Relaxed structures: Mg5IrPt4

One point defect at a time was put into Mg5IrPt4: Ir vacancy; Mg-on-Pt antisite (next to 8 Mg and 6 Pt). The perfect cell has 40 atoms. Its lattice was held, and the atoms relaxed.

Mg5IrPt4 (P4/mmm), relaxed in r2SCAN:
{"group": "P4/mmm", "cell": {"a": 3.167, "c": 15.221}, "sites": [["Ir", "1d", 0.5, 0.5, 0.5], ["Mg", "1a", 0, 0, 0], ["Mg", "2g", 0, 0, 0.2012], ["Mg", "2g", 0, 0, 0.4038], ["Pt", "2h", 0.5, 0.5, 0.1004], ["Pt", "2h", 0.5, 0.5, 0.3011]]}

Mg5IrPt4 (P4/mmm), relaxed in PBEsol:
{"group": "P4/mmm", "cell": {"a": 3.161, "c": 15.167}, "sites": [["Ir", "1d", 0.5, 0.5, 0.5], ["Mg", "1a", 0, 0, 0], ["Mg", "2g", 0, 0, 0.2012], ["Mg", "2g", 0, 0, 0.4036], ["Pt", "2h", 0.5, 0.5, 0.1003], ["Pt", "2h", 0.5, 0.5, 0.3011]]}

A neutral Ir vacancy in Mg5IrPt4 (P4/mmm), 40-atom cell, relaxed in r2SCAN:
{"group": "I4/mmm", "cell": {"a": 6.334, "c": 30.442}, "sites": [["Ir", "2a", 0, 0, 0], ["Ir", "4c", 0, 0.5, 0], ["Mg", "8f", 0.25, 0.25, 0.25], ["Mg", "16m", 0.248, 0.248, 0.4518], ["Mg", "16m", 0.2491, 0.2491, 0.1494], ["Pt", "4e", 0, 0, 0.0991], ["Pt", "4e", 0, 0, 0.1995], ["Pt", "4e", 0, 0, 0.2994], ["Pt", "4e", 0, 0, 0.3993], ["Pt", "8g", 0, 0.5, 0.0983], ["Pt", "8g", 0, 0.5, 0.1995]]}

A neutral Ir vacancy in Mg5IrPt4 (P4/mmm), 40-atom cell, relaxed in PBEsol:
{"group": "I4/mmm", "cell": {"a": 6.322, "c": 30.333}, "sites": [["Ir", "2a", 0, 0, 0], ["Ir", "4c", 0, 0.5, 0], ["Mg", "8f", 0.25, 0.25, 0.25], ["Mg", "16m", 0.2469, 0.2469, 0.4519], ["Mg", "16m", 0.2486, 0.2486, 0.1494], ["Pt", "4e", 0, 0, 0.0987], ["Pt", "4e", 0, 0, 0.1996], ["Pt", "4e", 0, 0, 0.2995], ["Pt", "4e", 0, 0, 0.3988], ["Pt", "8g", 0, 0.5, 0.0983], ["Pt", "8g", 0, 0.5, 0.1996]]}

A neutral Mg-on-Pt antisite (next to 8 Mg and 6 Pt) in Mg5IrPt4 (P4/mmm), 40-atom cell, relaxed in r2SCAN (doubtful: the result may have an error that comes from the set-up or the analysis):
{"group": "I4mm", "cell": {"a": 6.334, "c": 30.442}, "sites": [["Ir", "2a", 0, 0, 0.5011], ["Ir", "2a", 0, 0, 0.9998], ["Ir", "4b", 0, 0.5, 0.0002], ["Mg", "2a", 0, 0, 0.3004], ["Mg", "8c", 0.2393, 0.2393, 0.8529], ["Mg", "8c", 0.2396, 0.2396, 0.7477], ["Mg", "8c", 0.2465, 0.2465, 0.1487], ["Mg", "8c", 0.2468, 0.2468, 0.4525], ["Mg", "8c", 0.2497, 0.2497, 0.0482], ["Pt", "2a", 0, 0, 0.0984], ["Pt", "2a", 0, 0, 0.2027], ["Pt", "2a", 0, 0, 0.3978], ["Pt", "2a", 0, 0, 0.5996], ["Pt", "2a", 0, 0, 0.6963], ["Pt", "2a", 0, 0, 0.8001], ["Pt", "2a", 0, 0, 0.904], ["Pt", "4b", 0, 0.5, 0.0993], ["Pt", "4b", 0, 0.5, 0.199], ["Pt", "4b", 0, 0.5, 0.3001], ["Pt", "4b", 0, 0.5, 0.4013]]}

A neutral Mg-on-Pt antisite (next to 8 Mg and 6 Pt) in Mg5IrPt4 (P4/mmm), 40-atom cell, relaxed in PBEsol (doubtful: the result may have an error that comes from the set-up or the analysis):
{"group": "I4mm", "cell": {"a": 6.322, "c": 30.333}, "sites": [["Ir", "2a", 0, 0, 0.5012], ["Ir", "2a", 0, 0, 0.9997], ["Ir", "4b", 0, 0.5, 0.0002], ["Mg", "2a", 0, 0, 0.3004], ["Mg", "8c", 0.2395, 0.2395, 0.8528], ["Mg", "8c", 0.2399, 0.2399, 0.7478], ["Mg", "8c", 0.2466, 0.2466, 0.1487], ["Mg", "8c", 0.2467, 0.2467, 0.4524], ["Mg", "8c", 0.2497, 0.2497, 0.0483], ["Pt", "2a", 0, 0, 0.0984], ["Pt", "2a", 0, 0, 0.2024], ["Pt", "2a", 0, 0, 0.398], ["Pt", "2a", 0, 0, 0.5996], ["Pt", "2a", 0, 0, 0.6963], ["Pt", "2a", 0, 0, 0.8001], ["Pt", "2a", 0, 0, 0.904], ["Pt", "4b", 0, 0.5, 0.0993], ["Pt", "4b", 0, 0.5, 0.199], ["Pt", "4b", 0, 0.5, 0.3001], ["Pt", "4b", 0, 0.5, 0.4012]]}
